Relaxed structures: SrGe2

One point defect at a time was put into SrGe2: Ge vacancy (site 1 of 2); Ge vacancy (site 2 of 2); Sr vacancy. The perfect cell has 24 atoms. Its lattice was held, and the atoms relaxed.

SrGe2 (R-3m), relaxed in r2SCAN (VASP):
{"group": "R-3m", "cell": {"a": 4.108, "c": 32.007}, "sites": [["Ge", "6c", 0, 0, 0.1835], ["Ge", "6c", 0, 0, 0.3485], ["Sr", "6c", 0, 0, 0.0799]]}

SrGe2 (R-3m), relaxed in PBEsol (Quantum ESPRESSO):
{"group": "R-3m", "cell": {"a": 4.088, "c": 31.498}, "sites": [["Ge", "6c", 0, 0, 0.1839], ["Ge", "6c", 0, 0, 0.3487], ["Sr", "6c", 0, 0, 0.0795]]}

SrGe2 (R-3m), relaxed in LDA (GPAW):
{"group": "R-3m", "cell": {"a": 4.049, "c": 31.166}, "sites": [["Ge", "6c", 0, 0, 0.1839], ["Ge", "6c", 0, 0, 0.3486], ["Sr", "6c", 0, 0, 0.0794]]}

SrGe2 (R-3m), relaxed in SG4 (VASP):
{"group": "R-3m", "cell": {"a": 4.084, "c": 31.494}, "sites": [["Ge", "6c", 0, 0, 0.1837], ["Ge", "6c", 0, 0, 0.3481], ["Sr", "6c", 0, 0, 0.0792]]}

A neutral Ge vacancy (site 1 of 2) in SrGe2 (R-3m), 24-atom cell, relaxed in r2SCAN (VASP):
{"group": "R3m", "cell": {"a": 8.216, "c": 32.007}, "sites": [["Ge", "3a", 0, 0, 0.1838], ["Ge", "3a", 0, 0, 0.3474], ["Ge", "3a", 0, 0, 0.6526], ["Ge", "9b", 0.0014, 0.5007, 0.3499], ["Ge", "9b", 0.0046, 0.5023, 0.6519], ["Ge", "9b", 0.0119, 0.5059, 0.1823], ["Ge", "9b", 0.1672, 0.3344, 0.1496], ["Sr", "3a", 0, 0, 0.0808], ["Sr", "3a", 0, 0, 0.9143], ["Sr", "9b", 0.0066, 0.5033, 0.0805], ["Sr", "9b", 0.1676, 0.3352, 0.254]]}

A neutral Ge vacancy (site 1 of 2) in SrGe2 (R-3m), 24-atom cell, relaxed in PBEsol (Quantum ESPRESSO):
{"group": "R3m", "cell": {"a": 8.175, "c": 31.498}, "sites": [["Ge", "3a", 0, 0, 0.3476], ["Ge", "3a", 0, 0, 0.6523], ["Ge", "3a", 0, 0, 0.8161], ["Ge", "9b", 0.0021, 0.501, 0.1836], ["Ge", "9b", 0.1671, 0.3341, 0.9835], ["Ge", "9b", 0.1685, 0.3371, 0.6817], ["Ge", "9b", 0.169, 0.338, 0.1509], ["Sr", "3a", 0, 0, 0.0845], ["Sr", "3a", 0, 0, 0.9194], ["Sr", "9b", 0.002, 0.501, 0.0793], ["Sr", "9b", 0.1694, 0.3387, 0.2531]]}

A neutral Ge vacancy (site 1 of 2) in SrGe2 (R-3m), 24-atom cell, relaxed in SG4 (VASP):
{"group": "R3m", "cell": {"a": 8.168, "c": 31.494}, "sites": [["Ge", "3a", 0, 0, 0.1837], ["Ge", "3a", 0, 0, 0.347], ["Ge", "3a", 0, 0, 0.653], ["Ge", "9b", 0, 0.5, 0.3496], ["Ge", "9b", 0.0044, 0.5022, 0.6519], ["Ge", "9b", 0.005, 0.5025, 0.1824], ["Ge", "9b", 0.1677, 0.3354, 0.1498], ["Sr", "3a", 0, 0, 0.0805], ["Sr", "3a", 0, 0, 0.9158], ["Sr", "9b", 0.0049, 0.5024, 0.08], ["Sr", "9b", 0.1675, 0.3349, 0.2543]]}

A neutral Ge vacancy (site 2 of 2) in SrGe2 (R-3m), 24-atom cell, relaxed in r2SCAN (VASP):
{"group": "R3m", "cell": {"a": 8.216, "c": 32.007}, "sites": [["Ge", "3a", 0, 0, 0.318], ["Ge", "3a", 0, 0, 0.6846], ["Ge", "3a", 0, 0, 0.8477], ["Ge", "9b", 0.0019, 0.501, 0.6839], ["Ge", "9b", 0.003, 0.5015, 0.3171], ["Ge", "9b", 0.0091, 0.5045, 0.1592], ["Ge", "9b", 0.0391, 0.5196, 0.8371], ["Sr", "3a", 0, 0, 0.4228], ["Sr", "3a", 0, 0, 0.5731], ["Sr", "9b", 0.1673, 0.3346, 0.913], ["Sr", "9b", 0.1673, 0.3347, 0.7571]]}

A neutral Ge vacancy (site 2 of 2) in SrGe2 (R-3m), 24-atom cell, relaxed in PBEsol (Quantum ESPRESSO):
{"group": "R3m", "cell": {"a": 8.175, "c": 31.498}, "sites": [["Ge", "3a", 0, 0, 0.1529], ["Ge", "3a", 0, 0, 0.315], ["Ge", "3a", 0, 0, 0.6825], ["Ge", "9b", 0.1674, 0.3348, 0.6489], ["Ge", "9b", 0.1682, 0.3363, 0.0166], ["Ge", "9b", 0.1715, 0.343, 0.174], ["Ge", "9b", 0.1893, 0.3787, 0.4964], ["Sr", "3a", 0, 0, 0.4267], ["Sr", "3a", 0, 0, 0.577], ["Sr", "9b", 0.0004, 0.5002, 0.4203], ["Sr", "9b", 0.0005, 0.5002, 0.5762]]}

A neutral Ge vacancy (site 2 of 2) in SrGe2 (R-3m), 24-atom cell, relaxed in SG4 (VASP):
{"group": "R3m", "cell": {"a": 8.168, "c": 31.494}, "sites": [["Ge", "3a", 0, 0, 0.3175], ["Ge", "3a", 0, 0, 0.6848], ["Ge", "3a", 0, 0, 0.8465], ["Ge", "9b", 0.0014, 0.5007, 0.6844], ["Ge", "9b", 0.0028, 0.5014, 0.3168], ["Ge", "9b", 0.0101, 0.5051, 0.1597], ["Ge", "9b", 0.047, 0.5235, 0.8368], ["Sr", "3a", 0, 0, 0.4232], ["Sr", "3a", 0, 0, 0.5735], ["Sr", "9b", 0.0001, 0.5, 0.5796], ["Sr", "9b", 0.1667, 0.3333, 0.757]]}

A neutral Sr vacancy in SrGe2 (R-3m), 24-atom cell, relaxed in r2SCAN (VASP):
{"group": "R3m", "cell": {"a": 8.216, "c": 32.007}, "sites": [["Ge", "3a", 0, 0, 0.1817], ["Ge", "3a", 0, 0, 0.3483], ["Ge", "3a", 0, 0, 0.6525], ["Ge", "3a", 0, 0, 0.82], ["Ge", "9b", 0.0038, 0.5019, 0.6512], ["Ge", "9b", 0.1669, 0.3338, 0.5168], ["Ge", "9b", 0.1675, 0.3351, 0.6814], ["Ge", "9b", 0.1681, 0.3361, 0.1499], ["Sr", "3a", 0, 0, 0.08], ["Sr", "9b", 0.1668, 0.3336, 0.253], ["Sr", "9b", 0.1679, 0.3358, 0.4134]]}

A neutral Sr vacancy in SrGe2 (R-3m), 24-atom cell, relaxed in PBEsol (Quantum ESPRESSO):
{"group": "R3m", "cell": {"a": 8.175, "c": 31.498}, "sites": [["Ge", "3a", 0, 0, 0.1807], ["Ge", "3a", 0, 0, 0.3475], ["Ge", "3a", 0, 0, 0.6522], ["Ge", "3a", 0, 0, 0.8177], ["Ge", "9b", 0.0008, 0.5004, 0.8156], ["Ge", "9b", 0.002, 0.501, 0.6515], ["Ge", "9b", 0.0032, 0.5016, 0.1839], ["Ge", "9b", 0.1694, 0.3389, 0.6828], ["Sr", "3a", 0, 0, 0.9202], ["Sr", "9b", 0.0004, 0.5002, 0.0797], ["Sr", "9b", 0.0019, 0.5009, 0.9204]]}

A neutral Sr vacancy in SrGe2 (R-3m), 24-atom cell, relaxed in LDA (GPAW):
{"group": "R3m", "cell": {"a": 8.099, "c": 31.166}, "sites": [["Ge", "3a", 0, 0, 0.1803], ["Ge", "3a", 0, 0, 0.3476], ["Ge", "3a", 0, 0, 0.6521], ["Ge", "3a", 0, 0, 0.8175], ["Ge", "9b", 0.0004, 0.5002, 0.8156], ["Ge", "9b", 0.002, 0.501, 0.6515], ["Ge", "9b", 0.0029, 0.5014, 0.1839], ["Ge", "9b", 0.1694, 0.3388, 0.683], ["Sr", "3a", 0, 0, 0.9202], ["Sr", "9b", 0.0003, 0.5001, 0.0797], ["Sr", "9b", 0.0016, 0.5008, 0.9204]]}

A neutral Sr vacancy in SrGe2 (R-3m), 24-atom cell, relaxed in SG4 (VASP):
{"group": "R3m", "cell": {"a": 8.168, "c": 31.494}, "sites": [["Ge", "3a", 0, 0, 0.1822], ["Ge", "3a", 0, 0, 0.3472], ["Ge", "3a", 0, 0, 0.6527], ["Ge", "3a", 0, 0, 0.8199], ["Ge", "9b", 0.0063, 0.5031, 0.6505], ["Ge", "9b", 0.1671, 0.3342, 0.5176], ["Ge", "9b", 0.1676, 0.3353, 0.6816], ["Ge", "9b", 0.1683, 0.3366, 0.1497], ["Sr", "3a", 0, 0, 0.0798], ["Sr", "9b", 0.1669, 0.3338, 0.2537], ["Sr", "9b", 0.1676, 0.3352, 0.4129]]}
